Relaxed structures: BeZn3O4

In BeZn3O4, one Zn atom in 12 (site 2 of 2) was replaced by Ga or Cd. All runs used one cell of 32 atoms, in which the atoms and the lattice relaxed.

Ga substituting for Zn (site 2 of 2) in BeZn3O4 (Pmn21), 1 in 12, relaxed in r2SCAN:
32
Lattice="0.0003 -5.3501 -5.0293 0.0026 5.3498 -5.0289 6.1965 0.0015 5.0273" pbc="T T T"
O 0.011 -0.616 -8.084
O 0.006 -4.407 -5.879
O 1.713 -1.699 -5.55
O 3.095 0.633 -5.547
Zn 1.571 -3.601 -5.04
Be 3.08 -0.932 -5.027
Zn 1.561 1.744 -5.006
O 3.085 4.406 -3.394
O 3.043 -0.992 -3.326
O 1.384 -3.558 -3.017
O 0.066 -0.703 -3.021
O 1.384 1.696 -3.04
O 4.825 1.705 -3.047
Zn 3.118 -4.537 -2.5
Ga 1.542 -1.751 -2.512
Zn 4.7 -1.774 -2.509
Be 0.02 0.934 -2.48
Zn 3.119 0.856 -2.514
Be 6.175 0.937 -2.485
Zn 1.534 3.598 -2.5
Zn 4.625 3.59 -2.497
O 6.197 0.956 -0.853
O 1.718 -1.698 -0.632
O 4.474 -1.697 -0.538
O 3.102 0.643 -0.543
O 4.456 3.655 -0.515
Zn 4.633 -3.592 0.003
Be 3.122 -0.906 -0.005
Zn 6.185 -0.827 -0.029
Zn 4.634 1.757 0.018
Zn 6.172 4.529 0.007
O 4.84 1.67 1.99

Ga substituting for Zn (site 2 of 2) in BeZn3O4 (Pmn21), 1 in 12, relaxed in PBEsol:
32
Lattice="0.0006 -5.3442 -5.0326 0.0027 5.3443 -5.0326 6.1853 0.0012 5.0305" pbc="T T T"
O 0.011 -0.618 -8.092
O 0.006 -4.402 -5.884
O 1.709 -1.698 -5.554
O 3.09 0.633 -5.555
Zn 1.568 -3.596 -5.041
Be 3.076 -0.93 -5.031
Zn 1.558 1.741 -5.008
O 3.08 4.403 -3.395
O 3.044 -0.987 -3.333
O 4.816 1.703 -3.051
O 1.381 -3.561 -3.022
O 0.06 -0.696 -3.028
O 1.383 1.696 -3.044
Zn 3.114 -4.531 -2.5
Zn 4.692 -1.772 -2.507
Ga 1.54 -1.748 -2.512
Be 0.019 0.933 -2.485
Zn 3.113 0.856 -2.513
Be 6.166 0.935 -2.489
Zn 1.533 3.594 -2.499
Zn 4.617 3.585 -2.497
O 6.185 0.954 -0.855
O 1.715 -1.697 -0.625
O 4.467 -1.697 -0.538
O 3.096 0.643 -0.544
O 4.45 3.65 -0.519
Zn 4.626 -3.589 0.005
Be 3.114 -0.907 -0.004
Zn 6.174 -0.827 -0.028
Zn 4.627 1.756 0.02
Zn 6.16 4.524 0.008
O 4.83 1.672 1.99

Ga substituting for Zn (site 2 of 2) in BeZn3O4 (Pmn21), 1 in 12, relaxed in r2SCAN+D4:
32
Lattice="0.0005 -5.3331 -5.0144 0.0024 5.3331 -5.0143 6.1771 0.0011 5.0126" pbc="T T T"
O 0.012 -0.613 -8.06
O 0.006 -4.394 -5.862
O 1.708 -1.694 -5.532
O 3.085 0.63 -5.531
Zn 1.566 -3.591 -5.025
Be 3.071 -0.928 -5.011
Zn 1.556 1.74 -4.99
O 3.074 4.391 -3.386
O 3.035 -0.988 -3.317
O 1.379 -3.548 -3.009
O 0.065 -0.699 -3.013
O 1.379 1.69 -3.03
O 4.812 1.7 -3.038
Zn 3.107 -4.522 -2.492
Zn 4.686 -1.768 -2.502
Ga 1.537 -1.745 -2.505
Be 0.02 0.93 -2.474
Zn 3.11 0.855 -2.508
Be 6.157 0.934 -2.478
Zn 1.529 3.586 -2.49
Zn 4.61 3.58 -2.489
O 6.178 0.953 -0.852
O 1.714 -1.692 -0.629
O 4.459 -1.692 -0.537
O 3.092 0.64 -0.542
O 4.441 3.643 -0.514
Zn 4.619 -3.581 0.003
Be 3.111 -0.905 -0.005
Zn 6.164 -0.825 -0.029
Zn 4.619 1.752 0.018
Zn 6.153 4.513 0.008
O 4.825 1.664 1.985

Cd substituting for Zn (site 2 of 2) in BeZn3O4 (Pmn21), 1 in 12, relaxed in r2SCAN:
32
Lattice="-0.0016 -5.4039 -5.0513 -0.0083 5.3938 -5.0406 6.1969 0.0012 5.052" pbc="T T T"
Be 0.007 0.891 -7.564
O 0.006 0.976 -5.912
O 1.709 -1.728 -5.551
O 3.089 0.655 -5.608
Zn 1.558 -3.661 -5.098
Be 3.119 -0.916 -5.054
Zn 1.559 1.736 -4.985
O 3.212 -0.857 -3.434
O 3.103 4.426 -3.336
O 1.394 -3.843 -3.137
O 4.844 1.727 -3.059
O 6.18 -0.682 -3.01
O 1.384 1.708 -3.01
Zn 3.122 -4.596 -2.539
Cd 1.513 -1.79 -2.509
Zn 4.644 -1.774 -2.491
Zn 3.131 0.86 -2.511
Zn 1.535 3.62 -2.503
Zn 4.659 3.617 -2.51
O 6.171 -4.474 -0.864
O 4.454 -1.735 -0.521
O 3.114 0.627 -0.537
O 4.482 3.673 -0.544
O 1.693 -1.728 -0.352
Zn 6.169 -0.818 -0.051
Zn 4.629 -3.632 0.009
Zn 4.634 1.776 0.011
Be 3.094 -0.943 0.069
Zn 6.157 4.577 0.067
O 6.068 -0.551 1.901
O 4.796 1.764 1.991
Be 6.157 0.955 2.534

Cd substituting for Zn (site 2 of 2) in BeZn3O4 (Pmn21), 1 in 12, relaxed in PBEsol:
32
Lattice="-0.002 -5.3956 -5.0542 -0.0075 5.3854 -5.0432 6.1861 0.0019 5.0545" pbc="T T T"
Be 0.004 0.891 -7.568
O 0.006 0.972 -5.916
O 1.707 -1.725 -5.56
O 3.084 0.654 -5.612
Zn 1.555 -3.652 -5.097
Be 3.111 -0.916 -5.059
Zn 1.557 1.733 -4.988
O 3.203 -0.857 -3.436
O 3.098 4.42 -3.34
O 1.391 -3.833 -3.139
O 4.833 1.724 -3.061
O 6.17 -0.681 -3.018
O 1.381 1.707 -3.015
Zn 3.116 -4.586 -2.537
Cd 1.512 -1.788 -2.505
Zn 4.636 -1.772 -2.491
Zn 3.122 0.858 -2.51
Zn 1.533 3.614 -2.504
Zn 4.652 3.61 -2.507
O 6.161 -4.465 -0.865
O 4.449 -1.731 -0.523
O 3.108 0.628 -0.539
O 4.475 3.666 -0.544
O 1.692 -1.725 -0.355
Zn 4.621 -3.625 0.012
Zn 6.161 -0.818 -0.047
Zn 4.627 1.773 0.014
Be 3.091 -0.939 0.066
Zn 6.147 4.57 0.065
O 6.061 -0.553 1.903
O 4.787 1.76 1.99
Be 6.148 0.955 2.535

Cd substituting for Zn (site 2 of 2) in BeZn3O4 (Pmn21), 1 in 12, relaxed in r2SCAN+D4:
32
Lattice="-0.0014 -5.388 -5.0376 -0.0089 5.3772 -5.026 6.1765 0.0011 5.0381" pbc="T T T"
Be 0.007 0.888 -7.543
O 0.006 0.974 -5.897
O 3.078 0.651 -5.593
O 1.704 -1.723 -5.536
Zn 1.554 -3.65 -5.085
Be 3.107 -0.914 -5.041
Zn 1.555 1.729 -4.969
O 3.2 -0.854 -3.425
O 3.093 4.412 -3.327
O 1.39 -3.832 -3.13
O 6.159 -0.68 -3
O 1.379 1.703 -3
O 4.829 1.721 -3.05
Zn 3.113 -4.581 -2.532
Cd 1.507 -1.785 -2.5
Zn 4.627 -1.769 -2.483
Zn 3.121 0.858 -2.503
Zn 1.529 3.609 -2.496
Zn 4.645 3.605 -2.502
O 6.15 -4.462 -0.863
O 4.438 -1.731 -0.519
O 3.104 0.623 -0.535
O 4.466 3.661 -0.542
O 1.687 -1.723 -0.349
Zn 6.149 -0.817 -0.053
Zn 4.614 -3.622 0.009
Zn 4.619 1.77 0.012
Be 3.083 -0.94 0.07
Zn 6.134 4.562 0.069
O 6.049 -0.547 1.894
O 4.781 1.759 1.985
Be 6.137 0.953 2.527
